Magnetic moments of Sm3VSb5 (P63/mcm)

The starting structure is that of Sm3TiSb5 (P63/mcm), with Ti replaced by V.

VASP relaxed the atoms and the lattice in PBE, with PBE PAW potentials (V_pv, Sb, Sm_3), a 520 eV cutoff, Gaussian smearing of 0.1 eV and 3×3×4 k-points along the computed cell's own vectors. The spins are collinear and spin–orbit coupling is left out, so no moment has an orbital part. An atom's moment is the part within a sphere round it, so the atoms' moments needn't add up to the cell's. In a test, such moments on V to Ni lay typically 0.2 to 0.4 μB from measured ordered moments. In a test, a search of spin orders like the one below ended with antiparallel spins for three in four known antiferromagnets, and with parallel ones for seven in eight ferromagnets.

Computing times, on virtual CPUs of a shared Intel Xeon server
Method | k-points | Work | Runs | Total CPU time
PBE (VASP) | 3×3×4 | 1 cell of 18 atoms, relaxed | 3 | 48 min
A total includes any relaxation, mostly from another method's geometry, and further runs for band edges, spin states, other properties or references, whose cells and meshes can differ.

The 4f electrons of Sm are frozen in the core, as in Sm³⁺, so no computed moment includes theirs. By Hund's rules the free ion has 0.71 μB, from spin and orbit together, and a crystal's field can lower that. The PBE formation energy is against the pure elements, each relaxed by the same method, and has no fitted corrections. In a test on known compounds, such values lay typically 0.05 eV per atom from measured enthalpies, and over 0.18 in one case of ten. It doesn't show whether the crystal is stable against other compounds.

Net spin moment of the 18-atom cell, without the 4f electrons of Sm: PBE gives 2.52 μB
Formation energy: PBE gives −0.752 eV/atom
Volume: PBE gives 26.15 Å³ per atom

In PBE the state given has parallel spins, and no gap or one of under 0.1 eV. Its spins started with sizes of 2.5 μB on V. The crystal was first relaxed from a start with parallel spins, and one other pattern of signs was then tried at that geometry. The first state is the one given. The other had antiparallel spins that cancel, and lay 49 meV per atom of V above it. An order that wasn't tried may lie lower. The relaxation kept the symmetry of the atoms and their starting spins. Any distortions of under 0.02 Å were then averaged out.

The crystal is hexagonal, P63/mcm (No. 193), with a = 9.283 Å, c = 6.306 Å. These and the sites are of the conventional cell, and the computed one has 18 atoms.

Element | Site | Position | Spin moment in PBE, without the 4f electrons of Sm (μB)
V | 2b | 0, 0, 0 | 1.50
Sb | 6g | 0, 0.2497, 3/4 | −0.05
Sb | 4d | 1/3, 2/3, 0 | −0.02
Sm | 6g | 0, 0.3826, 1/4 | −0.02